Monoclinic W4Co4B2AsP from first principles

W4Co4B2AsP was modelled from W2Co2BP (Pmn21; itself made from CoWP by substitution) by replacing 50% of the P by As in an ordered pattern.

How was it computed?
PBEsol: plane-wave DFT (VASP), gave the structure
MACE-MPA-0: machine-learned potential, relaxed for itself

Computing times, on virtual CPUs of a shared server
Method | k-points | One run
PBEsol (VASP) | 9×5×5 | 2.2 min on 4 CPUs
TPSS (VASP) | 9×5×5 | 4.1 min on 6 CPUs
MACE-MPA-0 | n/a | under 1 s on 1 CPU
One run is the wall time to compute the 12-atom cell from scratch, at fixed geometry with those k-points, plus any analysis of its bands, orbitals and charges, which differs between methods.

The density of states is a broadened average over interpolated bands, and can be 20% or more from the value at the Fermi level itself. The properties listed below are for a state with no moment on Co. The formation energy's elemental references include orthorhombic P.

What does the calculation predict?
Method | Formation energy (eV/atom) | Volume per atom (Å³) | Bulk modulus (GPa) | Density of states within 0.4 eV of E_F (states/eV per atom)
PBEsol | −0.366 | 11.30 | n/a | 0.63
MACE-MPA-0 | −0.334 | 11.38 | 317 | n/a

It has no band gap in PBEsol, and the states at the Fermi level are mainly Co d and W d.

What is known of its stability?
At 0 K, MACE-MPA-0 finds no imaginary vibration in a supercell of 24 atoms.

Where are the atoms?
The crystal is monoclinic (Pm). Its primitive cell in extended XYZ format, in Å:
12
Lattice="3.4016 0 0 0 5.9172 0.009 0 0.0102 6.7339" pbc="T T T"
B 1.701 3.149 5.919
B 0 2.801 2.521
As 1.701 0.116 4.226
P 0 5.791 0.85
Co 1.701 5.29 6.372
Co 1.701 2.368 3.73
Co 0 3.572 0.403
Co 0 0.673 2.842
W 1.701 4.454 2.231
W 1.701 1.803 1.155
W 0 4.057 4.553
W 0 1.49 5.656